Relaxed structures: Ga2AlP2As

One point defect at a time was put into Ga2AlP2As: P-on-Al antisite; As vacancy; Al interstitial. The perfect cell has 24 atoms. Its lattice was held, and the atoms relaxed.

A neutral P-on-Al antisite in Ga2AlP2As (P3m1), 24-atom cell, relaxed in r2SCAN (VASP):
{"group": "P3m1", "cell": {"a": 7.817, "c": 9.574}, "sites": [["Al", "3d", 0.5024, 0.0048, 0.676], ["As", "1c", "2/3", "1/3", 0.5804], ["As", "3d", 0.1711, 0.3422, 0.5846], ["Ga", "1b", "1/3", "2/3", 0.0016], ["Ga", "1c", "2/3", "1/3", 0.3234], ["Ga", "3d", 0.1666, 0.3332, 0.3266], ["Ga", "3d", 0.3338, 0.1669, 0.9989], ["P", "1a", 0, 0, 0.6734], ["P", "1a", 0, 0, 0.914], ["P", "1b", "1/3", "2/3", 0.2477], ["P", "3d", 0.3316, 0.1658, 0.2461], ["P", "3d", 0.5, 0.0001, 0.9211]]}

A neutral P-on-Al antisite in Ga2AlP2As (P3m1), 24-atom cell, relaxed in PBEsol (VASP):
{"group": "P3m1", "cell": {"a": 7.802, "c": 9.568}, "sites": [["Al", "3d", 0.5029, 0.0058, 0.6771], ["As", "1c", "2/3", "1/3", 0.5785], ["As", "3d", 0.1706, 0.3411, 0.5845], ["Ga", "1b", "1/3", "2/3", 0.0021], ["Ga", "1c", "2/3", "1/3", 0.3219], ["Ga", "3d", 0.1666, 0.3331, 0.3262], ["Ga", "3d", 0.3332, 0.1666, 0.9988], ["P", "1a", 0, 0, 0.6726], ["P", "1a", 0, 0, 0.9128], ["P", "1b", "1/3", "2/3", 0.2482], ["P", "3d", 0.3312, 0.1656, 0.2456], ["P", "3d", 0.5, 0.0001, 0.9223]]}

A neutral As vacancy in Ga2AlP2As (P3m1), 24-atom cell, spin-polarized, relaxed in r2SCAN (VASP):
{"group": "P3m1", "cell": {"a": 7.817, "c": 9.574}, "sites": [["Al", "1b", "1/3", "2/3", 0.6752], ["Al", "3d", 0.3198, 0.1599, 0.6666], ["As", "3d", 0.001, 0.5005, 0.5811], ["Ga", "1a", 0, 0, 0.3565], ["Ga", "1c", "2/3", "1/3", 0.9947], ["Ga", "3d", 0.0023, 0.5011, 0.3238], ["Ga", "3d", 0.1651, 0.3303, 0.0031], ["P", "1b", "1/3", "2/3", 0.9238], ["P", "1c", "2/3", "1/3", 0.2447], ["P", "3d", 0.1638, 0.3277, 0.2514], ["P", "3d", 0.3296, 0.1648, 0.9149]]}

A neutral Al interstitial in Ga2AlP2As (P3m1), 24-atom cell, relaxed in r2SCAN (VASP):
{"group": "P3m1", "cell": {"a": 7.817, "c": 9.574}, "sites": [["Al", "1a", 0, 0, 0.4999], ["Al", "1c", "2/3", "1/3", 0.698], ["Al", "3d", 0.1702, 0.3405, 0.6802], ["As", "1b", "1/3", "2/3", 0.584], ["As", "3d", 0.3442, 0.1721, 0.5869], ["Ga", "1a", 0, 0, 0.9961], ["Ga", "1b", "1/3", "2/3", 0.3308], ["Ga", "3d", 0.0038, 0.5019, 0.0036], ["Ga", "3d", 0.344, 0.172, 0.3186], ["P", "1a", 0, 0, 0.2501], ["P", "1c", "2/3", "1/3", 0.9384], ["P", "3d", 0.0047, 0.5023, 0.2487], ["P", "3d", 0.1674, 0.3348, 0.9236]]}

A neutral Al interstitial in Ga2AlP2As (P3m1), 24-atom cell, relaxed in PBEsol (VASP):
{"group": "P3m1", "cell": {"a": 7.802, "c": 9.568}, "sites": [["Al", "1a", 0, 0, 0.4989], ["Al", "1c", "2/3", "1/3", 0.7032], ["Al", "3d", 0.1698, 0.3395, 0.6797], ["As", "1b", "1/3", "2/3", 0.5836], ["As", "3d", 0.347, 0.1735, 0.5857], ["Ga", "1a", 0, 0, 0.9943], ["Ga", "1b", "1/3", "2/3", 0.3315], ["Ga", "3d", 0.0049, 0.5024, 0.0043], ["Ga", "3d", 0.3433, 0.1717, 0.3177], ["P", "1a", 0, 0, 0.2466], ["P", "1c", "2/3", "1/3", 0.9438], ["P", "3d", 0.0055, 0.5027, 0.249], ["P", "3d", 0.1674, 0.3349, 0.9238]]}
